Relaxed structures: SnC2O6

Shear strain was applied to SnC2O6 between [001] and [010]. The strain is the decrease of the right angle between them, in hundredths of a radian. Indices refer to the conventional cell of the ordered crystal (C2). Only the atoms relaxed in the strained cells.

SnC2O6 (C2), +0.75% shear strain between [001] and [010], relaxed in PBEsol (VASP):
9
Lattice="0.0866 -2.0402 4.3187 0.1019 2.0409 4.3186 -5.048 -0.0189 0.0022" pbc="T T T"
C -0.687 0.942 2.003
O -0.487 -0.47 2.165
O -1.595 1.38 2.935
O -3.791 -0.971 3.592
Sn -2.429 0.243 4.306
O -1.055 -0.946 5.045
O -3.272 1.354 5.694
O -4.38 -0.493 6.499
C -4.165 0.919 6.64

SnC2O6 (C2), +1.5% shear strain between [001] and [010], relaxed in PBEsol (VASP):
9
Lattice="0.0789 -2.0398 4.3187 0.1095 2.0412 4.3186 -5.048 -0.0379 0.0022" pbc="T T T"
O -0.49 -0.467 2.175
O -3.786 -0.992 3.59
Sn -2.429 0.234 4.292
O -1.048 -0.942 5.044
O -3.275 1.331 5.689
C -0.604 -1.095 6.323
O -4.383 -0.513 6.511
C -4.162 0.898 6.641
O -1.519 -0.656 7.249

SnC2O6 (C2), +2.25% shear strain between [001] and [010], relaxed in PBEsol (VASP):
9
Lattice="0.0713 -2.0394 4.3187 0.1172 2.0416 4.3186 -5.048 -0.0568 0.0022" pbc="T T T"
O -0.493 -0.465 2.186
O -3.781 -1.013 3.589
Sn -2.428 0.224 4.279
O -1.041 -0.937 5.043
O -3.279 1.308 5.684
C -0.608 -1.092 6.324
O -4.386 -0.534 6.524
C -4.158 0.877 6.643
O -1.529 -0.653 7.245
